Crystal record: Lu2S (P63mc)

This crystal was modelled from Sc2S (P63mc) by replacing Sc by Lu.

How was it computed?
We optimised the atoms and lattice with plane-wave r2SCAN in our DFT code, keeping the symmetry. For comparison we relaxed it with the hybrid HSE06 (our DFT code).

Computing times, on virtual CPUs of a shared AMD EPYC server
Method | k-points | One run
r2SCAN (our DFT code) | 12×12×3 | 67 s on 1 CPU
r2SCAN+SOC (our DFT code) | 12×12×3 | 80 s on 2 CPUs
rMS-RPBEl (VASP) | 12×12×3 | not given
HSE06 (our DFT code) | 10×10×3 | 77 s on 6 CPUs
One run is the wall time to compute the 6-atom cell from scratch, at fixed geometry with those k-points, plus any analysis of its bands, orbitals and charges, which differs between methods.

The formation energy's elemental references include the S8 molecule. The plasma energy is the unscreened one, from the bands' slopes on the Fermi surface, which was sampled on a fine grid of its own, and not on the k-mesh. It is not the plasmon's energy, which is shifted by transitions between bands. Among metals that have been measured, Drude fits to optical data mostly come within 10% of such values for simple and noble metals. They are up to about 40% lower for transition metals and their compounds, and lower still for strongly correlated ones. The mean over directions is a root mean square. The resistivity is only the part that phonons cause in a perfect, ordered crystal, by the Boltzmann equation with harmonic phonons and no thermal expansion. In tests, half of 74 compounds measured 1.1 to 2 times r2SCAN's value, or 1.2 to 2.1 times PBEsol's, in part from their defects. A quarter measured more, carbides often several times as much, and a few about a third less than was computed. With a mean free path under about 3 nm a real metal's resistivity begins to saturate. That is left out, and may be why PBEsol puts titanium's and vanadium's about 25% high. Vanadium's is 60% high in r2SCAN, which makes its coupling too strong. The mean over directions is the inverse of the mean conductivity, and is near a polycrystal's value. HSE06 tends to make a metal's bands too wide and its moments too large, so a GGA is often nearer to measurement.

What does the calculation predict?
Property | r2SCAN | HSE06
Formation energy (eV/atom) | −1.392 | −1.334
Volume per atom (Å³) | 23.40 | 23.85
Resistivity from phonons at 300 K (mean over directions), in μΩ cm | 130 | n/a
Drude plasma energy (mean over directions), in eV | 2.40 | n/a

It has no band gap in r2SCAN, and the states at the Fermi level are mainly Lu d. It has none in HSE06 either. Local-orbital optB88-vdW in the program CP2K has no result, as it failed a test of convergence.

What is known of its stability?
At 0 K, r2SCAN finds no imaginary vibration in a supercell of 192 atoms.

Where are the atoms?
The crystal is hexagonal (P63mc). Its primitive cell in POSCAR format:
Lu2S
1.0
3.649 0 0
-1.8245 3.1601 0
0 0 12.1757
S Lu
2 4
Direct
0.3333 0.6667 0.8663
0.6667 0.3333 0.3663
0 0 0.0022
0 0 0.5022
0.3333 0.6667 0.2311
0.6667 0.3333 0.7311